Relaxed structures: SiO2

In SiO2, one Si atom in 8 was replaced by Cd or Pb. All runs used one cell of 24 atoms, in which the atoms and the lattice relaxed.

SiO2 (P41212), relaxed in r2SCAN+rVV10:
{"group": "P4_12_12", "cell": {"a": 4.896, "c": 6.745}, "sites": [["O", "8b", 0.1278, 0.7658, 0.4405], ["Si", "4a", 0.188, 0.188, 0]]}

Cd substituting for Si in SiO2 (P41212), 1 in 8, spin-polarized, relaxed in r2SCAN:
{"group": "C2", "cell": {"a": 16.418, "b": 7.162, "c": 7.103, "beta": 114.5}, "sites": [["Cd", "2a", 0, 0.2631, 0], ["O", "4c", 0.0338, 0.5653, 0.358], ["O", "4c", 0.0509, 0.0563, 0.8551], ["O", "4c", 0.0846, 0.8192, 0.6417], ["O", "4c", 0.1236, 0.3671, 0.1899], ["O", "4c", 0.17, 0.716, 0.3085], ["O", "4c", 0.1817, 0.126, 0.7305], ["O", "4c", 0.1984, 0.4585, 0.5918], ["O", "4c", 0.2093, 0.8764, 0.0207], ["Si", "2b", 0, 0.6917, 0.5], ["Si", "4c", 0.1322, 0.5221, 0.3596], ["Si", "4c", 0.1354, 0.9725, 0.8185], ["Si", "4c", 0.2494, 0.7931, 0.2524]]}

Cd substituting for Si in SiO2 (P41212), 1 in 8, spin-polarized, relaxed in PBEsol:
{"group": "C2", "cell": {"a": 16.416, "b": 7.263, "c": 7.203, "beta": 115.56}, "sites": [["Cd", "2a", 0, 0.2426, 0], ["O", "4c", 0.0317, 0.57, 0.3571], ["O", "4c", 0.0464, 0.0592, 0.8438], ["O", "4c", 0.0875, 0.8203, 0.6402], ["O", "4c", 0.1192, 0.3721, 0.1849], ["O", "4c", 0.17, 0.7114, 0.3077], ["O", "4c", 0.1824, 0.1257, 0.7372], ["O", "4c", 0.1975, 0.4502, 0.5859], ["O", "4c", 0.2065, 0.8812, 0.0249], ["Si", "2b", 0, 0.6975, 0.5], ["Si", "4c", 0.1296, 0.5237, 0.3587], ["Si", "4c", 0.1319, 0.9764, 0.8184], ["Si", "4c", 0.2492, 0.7897, 0.2512]]}

Cd substituting for Si in SiO2 (P41212), 1 in 8, spin-polarized, relaxed in r2SCAN+rVV10:
{"group": "C2", "cell": {"a": 15.989, "b": 6.933, "c": 7.045, "beta": 115.35}, "sites": [["Cd", "2a", 0, 0.2443, 0], ["O", "4c", 0.0303, 0.5432, 0.3492], ["O", "4c", 0.0443, 0.0481, 0.83], ["O", "4c", 0.09, 0.8044, 0.6355], ["O", "4c", 0.129, 0.3495, 0.1885], ["O", "4c", 0.1568, 0.7233, 0.2689], ["O", "4c", 0.1772, 0.1406, 0.7077], ["O", "4c", 0.2086, 0.4787, 0.5824], ["O", "4c", 0.2168, 0.8978, 0.0178], ["Si", "2b", 0, 0.6742, 0.5], ["Si", "4c", 0.1318, 0.5197, 0.3457], ["Si", "4c", 0.1355, 0.9765, 0.8038], ["Si", "4c", 0.2465, 0.8089, 0.249]]}

Pb substituting for Si in SiO2 (P41212), 1 in 8, relaxed in r2SCAN:
{"group": "C2", "cell": {"a": 15.854, "b": 7.121, "c": 7.185, "beta": 116.36}, "sites": [["O", "4c", 0.0268, 0.5581, 0.3483], ["O", "4c", 0.0333, 0.0471, 0.8152], ["O", "4c", 0.093, 0.8126, 0.6333], ["O", "4c", 0.1199, 0.3546, 0.1895], ["O", "4c", 0.1619, 0.7107, 0.2783], ["O", "4c", 0.1744, 0.1458, 0.7273], ["O", "4c", 0.2052, 0.4649, 0.5815], ["O", "4c", 0.2077, 0.8999, 0.0219], ["Pb", "2a", 0, 0.2161, 0], ["Si", "2b", 0, 0.6892, 0.5], ["Si", "4c", 0.1284, 0.9793, 0.8044], ["Si", "4c", 0.1289, 0.5218, 0.3509], ["Si", "4c", 0.2478, 0.8026, 0.247]]}

Pb substituting for Si in SiO2 (P41212), 1 in 8, relaxed in PBEsol:
{"group": "C2", "cell": {"a": 16.014, "b": 7.198, "c": 7.237, "beta": 116.19}, "sites": [["O", "4c", 0.0274, 0.5636, 0.35], ["O", "4c", 0.0329, 0.0497, 0.8171], ["O", "4c", 0.092, 0.8166, 0.6351], ["O", "4c", 0.1185, 0.3578, 0.1897], ["O", "4c", 0.1655, 0.7077, 0.289], ["O", "4c", 0.1757, 0.143, 0.7357], ["O", "4c", 0.2023, 0.4595, 0.5837], ["O", "4c", 0.2047, 0.8958, 0.024], ["Pb", "2a", 0, 0.2201, 0], ["Si", "2b", 0, 0.6944, 0.5], ["Si", "4c", 0.1276, 0.9795, 0.809], ["Si", "4c", 0.1286, 0.5214, 0.3545], ["Si", "4c", 0.2482, 0.7981, 0.2476]]}

Pb substituting for Si in SiO2 (P41212), 1 in 8, relaxed in r2SCAN+rVV10:
{"group": "C2", "cell": {"a": 15.511, "b": 6.972, "c": 7.084, "beta": 116.84}, "sites": [["O", "4c", 0.0243, 0.5434, 0.3412], ["O", "4c", 0.03, 0.037, 0.8026], ["O", "4c", 0.0967, 0.8027, 0.6289], ["O", "4c", 0.1241, 0.3467, 0.1839], ["O", "4c", 0.1531, 0.7175, 0.2517], ["O", "4c", 0.1703, 0.1546, 0.7077], ["O", "4c", 0.2123, 0.478, 0.5747], ["O", "4c", 0.2146, 0.9146, 0.0201], ["Pb", "2a", 0, 0.2033, 0], ["Si", "2b", 0, 0.6771, 0.5], ["Si", "4c", 0.1288, 0.5215, 0.3394], ["Si", "4c", 0.1293, 0.9802, 0.7944], ["Si", "4c", 0.2468, 0.8137, 0.2465]]}

Pb substituting for Si in SiO2 (P41212), 1 in 8, relaxed in HSE06:
{"group": "C2", "cell": {"a": 16.116, "b": 7.253, "c": 7.271, "beta": 116.29}, "sites": [["O", "4c", 0.0297, 0.572, 0.3559], ["O", "4c", 0.0363, 0.0597, 0.8246], ["O", "4c", 0.0898, 0.822, 0.6393], ["O", "4c", 0.114, 0.3638, 0.1896], ["O", "4c", 0.1705, 0.7017, 0.3025], ["O", "4c", 0.1795, 0.137, 0.7483], ["O", "4c", 0.1985, 0.4492, 0.5847], ["O", "4c", 0.2002, 0.8897, 0.0278], ["Pb", "2a", 0, 0.2237, 0], ["Si", "2b", 0, 0.7006, 0.5], ["Si", "4c", 0.1277, 0.9796, 0.8148], ["Si", "4c", 0.1286, 0.5211, 0.3596], ["Si", "4c", 0.2484, 0.7918, 0.2485]]}
